Relaxed structures: Ca2SiO4

Films of Ca2SiO4 were cut with (001) or (010) faces. Each has the bulk's composition, and bare surfaces. Indices refer to the conventional cell of the ordered crystal (C2/c). The in-plane lattice was held at the bulk's, and all atoms relaxed.

Ca2SiO4 (C2/c), relaxed in r2SCAN+D3(BJ):
{"group": "C2/c", "cell": {"a": 5.756, "b": 10.884, "c": 6.527, "beta": 114.89}, "sites": [["Ca", "4e", 0, 0.0979, 0.75], ["Ca", "4e", 0, 0.1955, 0.25], ["O", "8f", 0.042, 0.2859, 0.5709], ["O", "8f", 0.2355, 0.0419, 0.1374], ["Si", "4e", 0, 0.3802, 0.75]]}

The (001) surface of Ca2SiO4 (C2/c), 8.9 Å film, relaxed in r2SCAN+D3(BJ):
21
Lattice="5.7558 0 0 -2.8779 5.442 0 0 0 21.0602" pbc="T T F"
O 1.615 2.442 6.595
O 5.323 0.519 6.939
Si 0.842 1.339 7.527
Ca 3.692 2.109 7.487
Ca 1.059 4.346 7.703
O 2.081 0.432 8.138
O 0.103 2.324 8.656
O 3.015 3.116 9.412
O 1.104 4.978 9.931
Ca 2.342 1.057 10.53
Ca -0.535 3.285 10.53
Si 2.342 4.123 10.53
O -2.175 4.978 11.129
O 1.67 3.116 11.648
O -1.174 2.324 12.404
O 2.604 0.432 12.922
Ca -2.13 4.346 13.357
Si 3.843 1.339 13.533
Ca 0.993 2.109 13.573
O 5.118 0.519 14.121
O 3.07 2.442 14.465

The (010) surface of Ca2SiO4 (C2/c), 11.0 Å film, relaxed in HSE06:
28
Lattice="6.582 0.0237 0 -2.3884 5.2359 0 0 0 22.9932" pbc="T T F"
O 3.445 1.247 6.558
O 4.039 4.025 6.558
Ca 1.646 0.006 7.114
Si 3.742 2.636 7.337
Ca 4.937 0.018 7.957
O 5.014 2.322 8.361
O 2.471 2.949 8.361
O 0.395 0.278 9.061
O 0.508 4.97 9.061
Ca 0.451 2.624 9.356
Si 1.646 0.006 10.105
Ca 3.742 2.636 10.413
O 1.773 1.386 10.959
O -0.87 3.862 10.959
O 5.064 1.398 12.034
O 2.421 3.873 12.034
Ca 0.451 2.624 12.58
Si 4.937 0.018 12.889
Ca 3.742 2.636 13.637
O 3.686 0.29 13.932
O 3.799 4.982 13.932
O 1.723 2.31 14.632
O -0.82 2.938 14.632
Ca 1.646 0.006 15.036
Si 0.451 2.624 15.656
Ca 4.937 0.018 15.879
O 0.154 1.235 16.435
O 0.748 4.013 16.435

The (010) surface of Ca2SiO4 (C2/c), 11.0 Å film, relaxed in PBEsol:
28
Lattice="6.5436 0 0 -2.3933 5.2233 0 0 0 22.9932" pbc="T T F"
O 3.431 1.208 6.576
O 3.991 4.015 6.576
Ca 1.636 0 7.166
Si 3.711 2.612 7.352
Ca 4.908 0 7.978
O 4.994 2.31 8.384
O 2.428 2.914 8.384
O 0.376 0.268 9.092
O 0.502 4.956 9.092
Ca 0.439 2.612 9.4
Si 1.636 0 10.141
Ca 3.711 2.612 10.405
O 1.759 1.387 11
O -0.88 3.836 11
O 5.031 1.387 11.993
O 2.391 3.836 11.993
Ca 0.439 2.612 12.588
Si 4.908 0 12.852
Ca 3.711 2.612 13.593
O 3.648 0.268 13.901
O 3.774 4.956 13.901
O 1.722 2.31 14.609
O -0.843 2.914 14.609
Ca 1.636 0 15.015
Si 0.439 2.612 15.641
Ca 4.908 0 15.827
O 0.159 1.208 16.417
O 0.719 4.015 16.417

The (010) surface of Ca2SiO4 (C2/c), 11.0 Å film, relaxed in r2SCAN:
28
Lattice="6.5624 -0.0039 0 -2.4033 5.238 0 0 0 22.9932" pbc="T T F"
O 3.445 1.22 6.568
O 3.995 4.013 6.568
Ca 1.641 -0.001 7.149
Si 3.72 2.616 7.342
Ca 4.922 -0.003 7.978
O 5.002 2.322 8.366
O 2.438 2.91 8.366
O 0.382 0.259 9.103
O 0.495 4.977 9.103
Ca 0.439 2.618 9.4
Si 1.641 -0.001 10.146
Ca 3.72 2.616 10.403
O 1.763 1.379 11.001
O -0.885 3.857 11.001
O 5.045 1.377 11.992
O 2.396 3.855 11.992
Ca 0.439 2.618 12.59
Si 4.922 -0.003 12.848
Ca 3.72 2.616 13.594
O 3.664 0.257 13.89
O 3.777 4.975 13.89
O 1.721 2.324 14.628
O -0.843 2.912 14.628
Ca 1.641 -0.001 15.015
Si 0.439 2.618 15.651
Ca 4.922 -0.003 15.844
O 0.164 1.222 16.425
O 0.714 4.014 16.425

The (010) surface of Ca2SiO4 (C2/c), 11.0 Å film, relaxed in r2SCAN+D3(BJ):
28
Lattice="6.5272 -0.0222 0 -2.4051 5.2292 0 0 0 22.9932" pbc="T T F"
O 3.431 1.199 6.581
O 3.955 3.997 6.581
Ca 1.632 -0.006 7.182
Si 3.693 2.598 7.35
Ca 4.895 -0.017 8
O 4.978 2.315 8.372
O 2.408 2.881 8.372
O 0.372 0.248 9.137
O 0.486 4.97 9.137
Ca 0.429 2.609 9.434
Si 1.632 -0.006 10.177
Ca 3.693 2.598 10.397
O 1.754 1.371 11.031
O -0.895 3.847 11.031
O 5.017 1.36 11.962
O 2.368 3.836 11.962
Ca 0.429 2.609 12.596
Si 4.895 -0.017 12.816
Ca 3.693 2.598 13.559
O 3.636 0.237 13.856
O 3.75 4.959 13.856
O 1.715 2.326 14.621
O -0.856 2.892 14.621
Ca 1.632 -0.006 14.993
Si 0.429 2.609 15.643
Ca 4.895 -0.017 15.811
O 0.167 1.21 16.412
O 0.691 4.008 16.412
